Relaxed structures from a DFT study of interstitial As in HfO2 (Pca21)

They can include metastable forms and reference structures, such as a clean host or a free molecule. Learned potentials proposed many of the starting structures, and made any amorphous part.

A periodic cell (AsHf32O64, charge +4, atomic moments summing to 0.9 μB), relaxed in r2SCAN:
97
Lattice="10.4923 0 0 5.2462 -10.0601 0 5.2462 0 -10.1175" pbc="T T T"
Hf 10.693 -8.873 -10.084
Hf 8.148 -1.381 -10.055
Hf 13.491 -1.229 -10.062
As 13.922 -8.604 -9.958
Hf 16.526 -8.918 -9.896
O 12.689 -9.668 -9.093
O 9.924 -0.208 -9.063
O 14.502 -4.833 -8.856
O 15.19 -0.217 -8.949
O 17.882 -9.877 -8.844
O 11.877 -5.186 -8.832
O 17.14 -5.232 -8.849
O 9.272 -4.797 -8.845
O 13.784 -7.283 -8.535
O 8.614 -7.221 -8.436
O 6.02 -2.826 -8.41
O 11.226 -2.814 -8.371
O 8.555 -2.198 -8.261
O 11.205 -7.855 -8.221
O 16.511 -7.832 -8.154
O 13.85 -2.239 -8.246
Hf 10.262 -6.194 -7.595
Hf 15.559 -6.154 -7.598
Hf 7.669 -3.904 -7.574
Hf 12.888 -3.846 -7.542
Hf 5.078 -1.388 -7.387
Hf 10.336 -1.316 -7.419
Hf 12.907 -8.608 -7.169
Hf 18.312 -8.628 -7.242
O 14.243 -9.959 -6.383
O 6.408 -0.088 -6.401
O 11.635 -0.107 -6.364
O 9.026 -9.99 -6.303
O 6.393 -5.238 -6.308
O 11.64 -5.231 -6.299
O 9.021 -4.879 -6.29
O 14.298 -4.869 -6.317
O 14.656 -7.397 -6.062
O 9.47 -7.4 -5.969
O 6.979 -2.787 -5.886
O 12.253 -2.813 -5.844
O 4.4 -2.263 -5.653
O 9.649 -2.248 -5.718
O 12.143 -7.763 -5.566
O 17.442 -7.802 -5.585
Hf 15.763 -8.907 -5.093
Hf 7.949 -1.206 -5.058
Hf 10.515 -8.925 -5.011
Hf 7.987 -6.155 -4.958
Hf 13.23 -6.122 -4.985
Hf 5.376 -3.895 -4.999
Hf 10.596 -3.891 -5.003
Hf 13.186 -1.224 -5.029
O 11.764 -0.213 -3.864
O 9.154 -9.876 -3.773
O 14.42 -9.863 -3.83
O 6.603 -5.189 -3.765
O 11.836 -5.225 -3.767
O 9.239 -4.87 -3.771
O 14.459 -4.835 -3.789
O 6.544 -0.214 -3.838
O 13.825 -7.213 -3.309
O 11.181 -2.844 -3.267
O 8.526 -2.147 -3.271
O 5.871 -7.902 -3.224
O 11.112 -7.949 -3.199
O 8.558 -7.22 -3.239
O 5.929 -2.835 -3.238
O 3.278 -2.142 -3.211
Hf 7.575 -8.935 -2.696
Hf 12.928 -8.918 -2.578
Hf 5.036 -6.207 -2.507
Hf 10.329 -6.241 -2.51
Hf 7.686 -3.789 -2.519
Hf 12.91 -3.84 -2.528
Hf 5.067 -1.165 -2.53
Hf 10.29 -1.141 -2.535
O 8.92 -9.821 -1.261
O 6.466 -5.193 -1.27
O 11.703 -5.225 -1.264
O 3.851 -4.813 -1.282
O 9.12 -4.801 -1.298
O 1.17 -0.117 -1.296
O 14.334 -9.831 -1.248
O 6.523 -0.236 -1.247
O 12.512 -7.775 -0.867
O 4.537 -2.195 -0.797
O 9.821 -2.226 -0.817
O 7.316 -7.804 -0.724
O 4.63 -7.154 -0.701
O 1.926 -2.901 -0.726
O 7.216 -2.891 -0.669
O 9.817 -7.187 -0.617
Hf 13.337 -6.13 -0.028
Hf 7.996 -5.886 -0.037
Hf 10.689 -3.866 -0.029
Hf 5.425 -3.828 -0.011

A periodic cell (AsHf32O64, charge +3), relaxed in r2SCAN:
97
Lattice="10.4923 0 0 5.2462 -10.0601 0 5.2462 0 -10.1175" pbc="T T T"
Hf 10.569 -8.84 -10.116
Hf 15.817 -8.84 -10.112
Hf 13.243 -6.158 -10.063
Hf 18.495 -6.162 -10.065
Hf 10.631 -3.923 -10.051
Hf 7.895 -1.157 -10.054
Hf 15.871 -3.906 -10.035
O 14.424 -9.838 -8.877
O 19.665 -9.843 -8.915
O 6.539 -0.175 -8.856
O 11.82 -0.189 -8.911
O 11.859 -5.202 -8.842
O 17.108 -5.198 -8.849
O 14.484 -4.854 -8.83
O 9.234 -4.835 -8.835
O 11.163 -7.893 -8.3
O 16.405 -7.93 -8.304
O 8.578 -7.196 -8.322
O 13.797 -7.215 -8.299
O 11.197 -2.855 -8.315
O 5.955 -2.824 -8.335
O 13.752 -2.129 -8.281
O 8.519 -2.104 -8.214
Hf 4.992 -1.13 -7.686
Hf 10.371 -1.117 -7.694
Hf 12.892 -8.884 -7.586
Hf 18.202 -8.913 -7.604
Hf 15.556 -6.273 -7.592
Hf 10.311 -6.201 -7.584
Hf 7.692 -3.825 -7.568
Hf 12.936 -3.823 -7.555
O 6.488 -5.324 -6.375
O 11.78 -0.211 -6.353
O 6.351 -0.133 -6.367
O 9.095 -9.861 -6.332
O 14.516 -9.78 -6.305
O 11.745 -5.227 -6.341
O 14.345 -4.878 -6.346
O 9.128 -4.79 -6.336
O 7.254 -7.813 -5.88
O 10 -2.166 -5.851
O 12.405 -7.843 -5.849
O 9.814 -7.113 -5.775
O 4.727 -2.226 -5.806
O 15.095 -7.169 -5.725
O 7.143 -3.07 -5.74
O 12.533 -2.9 -5.73
Hf 13.306 -6.227 -5.069
Hf 8.078 -6.138 -5.093
Hf 5.37 -4.117 -5.138
Hf 10.738 -3.932 -5.073
Hf 16.197 -8.781 -5.048
Hf 10.734 -8.692 -4.982
Hf 13.446 -1.187 -5.021
As 8.952 -1.02 -5.037
Hf 6.503 -1.431 -4.793
O 4.805 -0.34 -3.976
O 7.313 -9.85 -3.914
O 12.48 -9.794 -3.935
O 10.006 -0.227 -3.912
O 6.626 -5.222 -3.808
O 11.887 -5.25 -3.801
O 9.269 -4.805 -3.796
O 14.493 -4.842 -3.783
O 5.934 -2.799 -3.362
O 8.615 -7.21 -3.345
O 13.84 -7.208 -3.296
O 11.22 -2.864 -3.347
O 5.953 -7.842 -3.195
O 11.158 -7.815 -3.182
O 3.313 -2.19 -3.146
O 8.603 -2.192 -3.099
Hf 5.031 -6.182 -2.508
Hf 10.275 -6.137 -2.515
Hf 7.679 -3.866 -2.538
Hf 12.897 -3.876 -2.54
Hf 7.697 -8.679 -2.35
Hf 12.931 -8.711 -2.36
Hf 10.399 -1.446 -2.213
Hf 4.988 -1.403 -2.148
O 9.002 -9.949 -1.308
O 14.268 -9.931 -1.334
O 6.426 -5.202 -1.255
O 1.141 -0.086 -1.279
O 6.364 -0.103 -1.308
O 11.661 -5.184 -1.249
O 3.789 -4.813 -1.245
O 9.021 -4.811 -1.247
O 6.873 -2.701 -0.896
O 12.133 -2.682 -0.892
O 4.4 -7.235 -0.795
O 9.625 -7.246 -0.805
O 7.034 -7.802 -0.611
O 12.28 -7.809 -0.616
O 4.312 -2.268 -0.486
O 9.603 -2.246 -0.539
Hf 7.923 -1.148 -0.046

A periodic cell (AsHf32O64, charge -1), relaxed in r2SCAN:
97
Lattice="10.4923 0 0 5.2462 -10.0601 0 5.2462 0 -10.1175" pbc="T T T"
Hf 18.534 -6.187 -10.054
Hf 15.943 -3.855 -10.068
Hf 13.234 -6.182 -10.049
Hf 10.507 -3.716 -9.976
O 8.784 -2.586 -8.951
O 14.5 -9.899 -8.915
O 19.806 -9.88 -8.863
O 6.707 -0.235 -8.876
O 11.953 -0.145 -8.931
O 11.921 -5.184 -8.79
O 17.195 -5.185 -8.815
O 9.347 -4.97 -8.785
O 14.568 -4.837 -8.809
O 11.231 -7.93 -8.298
O 16.462 -7.898 -8.303
O 8.611 -7.221 -8.267
O 13.874 -2.175 -8.283
O 13.834 -7.188 -8.24
O 6.074 -2.825 -8.234
O 11.27 -2.808 -8.223
Hf 10.425 -1.053 -7.694
Hf 12.997 -8.91 -7.582
Hf 18.247 -8.895 -7.607
Hf 10.371 -6.262 -7.587
Hf 15.637 -6.187 -7.566
Hf 5.113 -1.151 -7.598
Hf 13.003 -3.864 -7.537
Hf 7.821 -3.728 -7.479
O 8.766 -1.946 -6.754
O 9.166 -9.839 -6.351
O 14.465 -9.651 -6.351
O 11.862 -0.141 -6.429
O 11.851 -5.4 -6.324
O 6.523 -5.229 -6.297
O 9.148 -4.872 -6.274
O 14.41 -4.856 -6.301
O 6.494 -0.187 -6.327
O 7.207 -7.905 -5.754
O 4.599 -2.148 -5.772
O 12.45 -7.946 -5.704
O 15.132 -7.155 -5.706
O 9.831 -7.148 -5.696
O 12.568 -3.016 -5.663
O 7.14 -2.975 -5.494
As 10.145 -2.07 -5.422
Hf 15.925 -8.936 -5.066
Hf 13.335 -1.203 -5.098
Hf 10.658 -8.867 -5.049
Hf 13.405 -6.279 -5.031
Hf 8.001 -6.214 -5.013
Hf 5.408 -3.891 -5.009
Hf 7.894 -1.136 -4.966
Hf 10.754 -4.37 -4.948
O 9.22 -9.857 -3.851
O 14.425 -9.791 -3.754
O 11.869 -0.224 -3.848
O 6.565 -0.143 -3.781
O 11.976 -5.37 -3.684
O 6.637 -5.255 -3.729
O 9.265 -4.931 -3.7
O 14.531 -4.86 -3.735
O 3.297 -2.155 -3.279
O 5.93 -7.902 -3.226
O 11.152 -7.914 -3.18
O 8.548 -7.231 -3.201
O 13.832 -7.203 -3.187
O 11.158 -2.957 -3.242
O 5.891 -2.875 -3.196
O 8.412 -2.085 -3.004
Hf 7.652 -8.908 -2.555
Hf 10.259 -1.219 -2.564
Hf 5.055 -1.14 -2.59
Hf 12.941 -8.876 -2.5
Hf 5.078 -6.21 -2.452
Hf 12.937 -3.847 -2.519
Hf 10.281 -6.27 -2.398
Hf 7.606 -3.854 -2.424
O 9.085 -9.829 -1.318
O 1.179 -0.187 -1.321
O 6.461 -0.184 -1.288
O 14.332 -9.867 -1.25
O 6.38 -5.186 -1.185
O 11.657 -5.213 -1.207
O 3.764 -4.826 -1.196
O 9.022 -4.847 -1.194
O 4.566 -2.126 -0.905
O 12.33 -2.817 -0.831
O 7.159 -7.879 -0.709
O 12.397 -7.862 -0.7
O 4.535 -7.22 -0.671
O 9.795 -2.18 -0.681
O 9.761 -7.195 -0.631
O 7.11 -2.867 -0.612
Hf 2.807 -1.193 -0.113
Hf 5.434 -8.912 -0.018
Hf 10.685 -8.884 -0.024
Hf 8.066 -1.195 -0.028

A periodic cell (AsHf32O64, charge -1), relaxed in r2SCAN:
97
Lattice="10.4923 0 0 5.2462 -10.0601 0 5.2462 0 -10.1175" pbc="T T T"
Hf 10.684 -3.824 -10.064
Hf 15.928 -3.812 -10.06
Hf 13.315 -6.186 -10.041
As 13.709 -2.807 -9.148
O 14.864 -5.278 -9.014
O 11.869 -0.205 -8.961
O 14.491 -9.855 -8.913
O 19.715 -9.926 -8.934
O 9.323 -4.846 -8.86
O 6.622 -0.199 -8.911
O 17.298 -5.161 -8.83
O 11.883 -5.322 -8.745
O 16.443 -7.927 -8.362
O 11.147 -7.952 -8.283
O 13.798 -7.267 -8.26
O 8.563 -7.229 -8.328
O 8.52 -2.126 -8.316
O 5.934 -2.858 -8.204
O 11.03 -2.916 -8.14
Hf 18.181 -8.93 -7.653
Hf 12.922 -8.91 -7.62
Hf 10.282 -6.244 -7.597
Hf 7.732 -3.838 -7.569
Hf 10.278 -1.137 -7.624
Hf 15.635 -6.292 -7.531
Hf 5.092 -1.135 -7.547
O 13.795 -2.137 -7.319
Hf 12.673 -3.914 -7.235
O 14.337 -9.861 -6.388
O 9.121 -9.791 -6.36
O 6.474 -0.185 -6.365
O 11.723 -0.207 -6.396
O 6.441 -5.215 -6.306
O 9.037 -4.859 -6.314
O 14.276 -4.868 -6.346
O 11.564 -5.289 -6.192
O 17.606 -7.868 -5.866
O 12.399 -7.906 -5.758
O 9.736 -7.209 -5.776
O 9.777 -2.139 -5.781
O 14.998 -7.216 -5.716
O 7.188 -2.881 -5.747
O 12.322 -2.937 -5.458
O 4.725 -2.006 -5.432
Hf 10.633 -8.881 -5.086
Hf 15.918 -8.898 -5.086
Hf 8.003 -6.223 -5.067
Hf 8.025 -1.155 -5.098
Hf 13.334 -1.198 -5.127
Hf 13.262 -6.216 -5.021
Hf 5.422 -3.848 -5.032
Hf 10.54 -3.835 -4.949
O 14.476 -9.823 -3.89
O 6.628 -0.177 -3.854
O 11.916 -0.174 -3.876
O 9.248 -9.846 -3.823
O 6.632 -5.227 -3.777
O 11.87 -5.225 -3.75
O 9.219 -4.856 -3.769
O 14.506 -4.82 -3.801
O 5.936 -7.878 -3.263
O 11.176 -7.839 -3.297
O 8.55 -7.2 -3.281
O 8.563 -2.149 -3.338
O 13.817 -7.128 -3.211
O 5.922 -2.911 -3.223
O 11.13 -2.898 -3.167
O 3.263 -2.135 -3.185
Hf 7.7 -8.882 -2.554
Hf 12.898 -8.801 -2.644
Hf 5.034 -1.204 -2.605
Hf 10.34 -1.129 -2.623
Hf 5.095 -6.16 -2.501
Hf 10.292 -6.171 -2.505
Hf 12.91 -3.857 -2.519
Hf 7.69 -3.821 -2.538
O 14.411 -9.656 -1.427
O 6.379 -0.077 -1.414
O 9.065 -9.887 -1.311
O 3.842 -4.803 -1.268
O 9.054 -4.805 -1.257
O 1.236 -0.158 -1.33
O 11.705 -5.254 -1.247
O 6.469 -5.154 -1.208
O 7.12 -2.689 -0.924
O 9.832 -2.034 -0.944
O 9.738 -7.252 -0.813
O 7.168 -7.874 -0.71
O 12.424 -7.905 -0.729
O 4.582 -7.133 -0.686
O 1.925 -2.861 -0.695
O 4.562 -2.152 -0.686
Hf 7.98 -0.836 -0.312
Hf 10.607 -8.87 -0.059
Hf 5.44 -8.863 -0.043
Hf 13.288 -6.178 -0.014
Hf 2.78 -1.162 -0.044

A periodic cell (AsHf32O64, charge -2, atomic moments summing to 0.7 μB), relaxed in r2SCAN:
97
Lattice="10.4923 0 0 5.2462 -10.0601 0 5.2462 0 -10.1175" pbc="T T T"
Hf 18.476 -6.196 -10.086
Hf 15.834 -3.884 -10.105
Hf 13.168 -6.421 -9.991
O 12.624 -8.348 -9.508
O 19.652 -9.899 -8.964
O 14.552 -9.946 -8.867
O 9.148 -4.694 -8.861
O 6.516 -0.494 -8.912
O 11.856 -0.219 -8.894
O 11.82 -5.243 -8.82
O 17.063 -5.214 -8.847
O 14.456 -4.861 -8.844
O 16.369 -7.924 -8.294
O 13.791 -2.172 -8.305
O 8.399 -7.032 -8.196
O 5.843 -2.939 -8.224
O 11.168 -2.927 -8.249
O 8.546 -2.147 -8.246
O 13.794 -7.061 -7.964
As 10.732 -8.106 -7.843
Hf 13.077 -8.949 -7.571
Hf 18.166 -8.874 -7.637
Hf 12.978 -3.873 -7.58
Hf 7.591 -3.797 -7.576
Hf 10.345 -1.215 -7.585
Hf 5.061 -1.14 -7.61
Hf 15.571 -6.173 -7.545
Hf 10.224 -5.78 -7.483
O 9.074 -9.896 -6.365
O 11.758 -0.208 -6.395
O 14.417 -9.914 -6.343
O 6.454 -5.211 -6.276
O 11.724 -5.154 -6.258
O 14.35 -4.8 -6.276
O 6.573 -0.297 -6.312
O 9.022 -4.698 -6.242
O 7.212 -7.912 -5.814
O 12.427 -2.846 -5.764
O 15.099 -7.168 -5.723
O 7.165 -2.873 -5.719
O 4.563 -2.166 -5.746
O 9.828 -2.149 -5.715
O 9.819 -7.008 -5.583
O 12.57 -7.982 -5.537
Hf 15.923 -8.918 -5.149
Hf 10.721 -8.82 -5.127
Hf 8.041 -1.178 -5.05
Hf 13.317 -1.177 -5.087
Hf 8.027 -6.201 -5.028
Hf 13.366 -6.209 -4.979
Hf 5.417 -3.851 -4.991
Hf 10.693 -3.812 -4.956
O 9.291 -9.852 -3.864
O 11.887 -0.222 -3.871
O 14.517 -9.87 -3.841
O 6.64 -0.181 -3.806
O 6.703 -5.217 -3.726
O 11.942 -5.213 -3.747
O 14.576 -4.856 -3.739
O 9.299 -4.811 -3.74
O 16.412 -7.926 -3.473
O 8.601 -7.21 -3.29
O 11.183 -7.883 -3.194
O 11.218 -2.856 -3.193
O 5.953 -2.828 -3.213
O 3.325 -2.168 -3.239
O 8.569 -2.169 -3.221
O 13.865 -7.184 -3.146
Hf 7.665 -8.874 -2.66
Hf 12.926 -8.866 -2.568
Hf 10.3 -1.16 -2.562
Hf 5.059 -1.132 -2.57
Hf 10.273 -6.199 -2.501
Hf 7.694 -3.864 -2.455
Hf 12.982 -3.874 -2.477
Hf 5.215 -6.339 -2.394
O 6.825 -7.467 -1.38
O 1.272 -0.178 -1.358
O 14.328 -9.88 -1.349
O 9.06 -9.817 -1.313
O 6.45 -0.188 -1.294
O 11.662 -5.224 -1.241
O 6.378 -5.068 -1.224
O 3.807 -4.868 -1.224
O 9.04 -4.877 -1.234
O 12.366 -7.897 -0.69
O 9.695 -7.228 -0.655
O 1.907 -2.879 -0.66
O 7.139 -2.829 -0.667
O 9.779 -2.168 -0.737
O 4.516 -2.137 -0.738
O 4.457 -7.225 -0.614
Hf 5.475 -8.911 -0.101
Hf 10.638 -8.919 -0.024
Hf 5.369 -3.804 -0.008
Hf 2.757 -1.144 -0.014
Hf 8.029 -1.14 -0.037

A periodic cell (AsHf32O64, charge -2, atomic moments summing to 0.8 μB), relaxed in r2SCAN:
97
Lattice="10.4923 0 0 5.2462 -10.0601 0 5.2462 0 -10.1175" pbc="T T T"
Hf 15.934 -8.911 -10.093
Hf 8.056 -1.215 -10.103
Hf 13.271 -1.227 -10.083
Hf 18.68 -6.273 -9.986
O 10.121 -6.778 -9.565
O 19.722 -9.826 -8.887
O 17.138 -5.228 -8.9
O 11.963 -5.136 -8.87
O 14.542 -4.872 -8.866
O 9.151 -4.572 -8.877
O 6.724 -0.259 -8.873
O 14.605 -9.939 -8.844
O 11.926 -0.226 -8.808
O 13.8 -7.264 -8.327
O 11.223 -2.876 -8.311
O 5.95 -2.848 -8.279
O 13.87 -2.149 -8.282
O 16.405 -7.965 -8.243
O 8.57 -2.104 -8.202
O 8.309 -6.964 -7.93
Hf 13.153 -9.051 -7.564
As 10.826 -8.209 -7.601
Hf 15.607 -6.217 -7.615
Hf 10.244 -5.866 -7.632
Hf 7.641 -3.811 -7.581
Hf 13.008 -3.824 -7.596
Hf 10.39 -1.222 -7.551
Hf 5.137 -1.078 -7.555
Hf 18.2 -8.872 -7.52
O 6.456 -5.223 -6.354
O 11.723 -5.177 -6.356
O 14.36 -4.846 -6.369
O 9.05 -9.966 -6.257
O 14.425 -9.923 -6.251
O 9.085 -4.777 -6.29
O 11.733 -0.193 -6.301
O 6.616 -0.406 -6.228
O 15.089 -7.216 -5.842
O 12.439 -2.865 -5.779
O 4.578 -2.195 -5.763
O 7.228 -7.953 -5.68
O 12.527 -7.982 -5.744
O 7.224 -2.928 -5.686
O 9.85 -2.185 -5.715
O 9.894 -7.057 -5.273
Hf 13.285 -6.209 -5.165
Hf 5.453 -3.858 -5.069
Hf 10.756 -8.91 -5.001
Hf 15.942 -8.901 -5.033
Hf 8.08 -6.236 -5.035
Hf 10.685 -3.876 -5.015
Hf 8.082 -1.21 -4.978
Hf 13.312 -1.219 -5.008
O 9.324 -9.87 -3.753
O 6.667 -5.233 -3.828
O 11.93 -5.239 -3.835
O 9.277 -4.809 -3.76
O 14.525 -4.827 -3.841
O 11.941 -0.22 -3.781
O 14.599 -9.89 -3.73
O 6.723 -0.187 -3.731
O 13.819 -7.206 -3.511
O 6.024 -7.886 -3.319
O 5.969 -2.875 -3.223
O 11.245 -2.889 -3.232
O 3.361 -2.194 -3.202
O 8.605 -2.215 -3.194
O 11.283 -7.931 -3.088
O 8.52 -7.165 -3.089
Hf 5.047 -6.232 -2.655
Hf 10.325 -6.246 -2.563
Hf 7.712 -8.918 -2.514
Hf 7.712 -3.909 -2.534
Hf 12.965 -3.915 -2.519
Hf 5.129 -1.165 -2.502
Hf 10.344 -1.223 -2.481
Hf 13.105 -8.773 -2.411
O 14.725 -7.675 -1.43
O 6.451 -5.286 -1.317
O 11.693 -5.23 -1.325
O 3.874 -4.957 -1.294
O 9.077 -4.877 -1.253
O 1.212 -0.199 -1.278
O 9.079 -9.897 -1.233
O 6.463 -0.203 -1.212
O 9.051 -0.001 -1.242
O 7.11 -7.908 -0.706
O 9.8 -7.223 -0.683
O 1.956 -2.9 -0.708
O 7.174 -2.913 -0.716
O 4.572 -2.214 -0.708
O 9.813 -2.243 -0.688
O 12.446 -7.926 -0.52
Hf 5.323 -8.797 -0.119
Hf 5.436 -3.915 -0.051
Hf 8.036 -6.236 -0.006
Hf 10.685 -3.924 -0.015

A periodic cell (AsHf32O64, charge +4, atomic moments summing to 0.8 μB), relaxed in r2SCAN:
97
Lattice="10.4923 0 0 5.2462 -10.0601 0 5.2462 0 -10.1175" pbc="T T T"
Hf 15.816 -8.859 -10.106
Hf 10.574 -8.827 -10.098
Hf 13.244 -6.157 -10.061
Hf 18.489 -6.159 -10.064
Hf 10.625 -3.916 -10.049
Hf 15.859 -3.918 -10.041
Hf 7.905 -1.147 -10.027
O 19.655 -9.844 -8.919
O 11.8 -0.2 -8.896
O 14.426 -9.833 -8.828
O 11.857 -5.189 -8.849
O 17.102 -5.196 -8.849
O 14.481 -4.856 -8.836
O 9.225 -4.829 -8.843
O 6.537 -0.166 -8.844
O 5.946 -2.811 -8.361
O 11.165 -7.883 -8.297
O 16.405 -7.92 -8.319
O 8.579 -7.201 -8.339
O 13.794 -7.216 -8.303
O 11.178 -2.849 -8.302
O 13.749 -2.141 -8.313
O 8.513 -2.107 -8.212
Hf 4.972 -1.123 -7.704
Hf 12.889 -8.883 -7.565
Hf 18.184 -8.909 -7.609
Hf 15.55 -6.271 -7.593
Hf 10.305 -6.185 -7.601
Hf 7.683 -3.823 -7.576
Hf 12.924 -3.823 -7.551
Hf 10.336 -1.121 -7.635
O 6.481 -5.305 -6.372
O 6.31 -0.104 -6.373
O 9.064 -9.87 -6.329
O 11.737 -5.23 -6.341
O 14.333 -4.876 -6.344
O 9.117 -4.778 -6.337
O 11.74 -0.189 -6.33
O 14.43 -9.845 -6.206
O 7.247 -7.801 -5.891
O 12.391 -7.851 -5.832
O 9.799 -7.105 -5.806
O 7.137 -3.014 -5.76
O 4.698 -2.228 -5.814
O 9.931 -2.161 -5.775
O 15.088 -7.187 -5.746
O 12.495 -2.876 -5.743
Hf 13.304 -6.236 -5.077
Hf 8.076 -6.132 -5.103
Hf 5.358 -4.126 -5.141
Hf 10.734 -3.937 -5.067
Hf 16.204 -8.764 -5.023
Hf 10.697 -8.669 -5.02
Hf 13.417 -1.18 -5.008
Hf 6.423 -1.408 -4.843
As 8.977 -1.03 -4.82
O 4.834 -0.327 -3.967
O 12.628 -9.92 -3.947
O 7.349 -9.828 -3.896
O 11.896 -5.261 -3.801
O 6.647 -5.201 -3.807
O 14.501 -4.853 -3.783
O 9.279 -4.818 -3.79
O 10.085 -0.189 -3.817
O 8.669 -7.241 -3.391
O 5.952 -2.788 -3.391
O 13.869 -7.234 -3.319
O 11.234 -2.865 -3.345
O 8.653 -2.17 -3.26
O 11.212 -7.869 -3.212
O 6.002 -7.809 -3.195
O 3.335 -2.194 -3.152
Hf 7.69 -3.876 -2.551
Hf 5.038 -6.184 -2.502
Hf 10.296 -6.173 -2.527
Hf 12.903 -3.877 -2.546
Hf 7.739 -8.663 -2.332
Hf 12.976 -8.708 -2.335
Hf 10.496 -1.444 -2.151
Hf 5.01 -1.409 -2.135
O 9.02 -9.958 -1.277
O 14.288 -9.962 -1.327
O 6.437 -5.176 -1.269
O 11.663 -5.18 -1.251
O 9.024 -4.841 -1.267
O 1.173 -0.062 -1.252
O 6.382 -0.092 -1.319
O 3.79 -4.817 -1.246
O 6.847 -2.671 -0.955
O 12.099 -2.643 -0.914
O 4.37 -7.261 -0.826
O 9.601 -7.285 -0.846
O 7.018 -7.778 -0.619
O 12.27 -7.806 -0.637
O 9.543 -2.305 -0.615
O 4.296 -2.279 -0.492
Hf 7.911 -1.141 -0.039
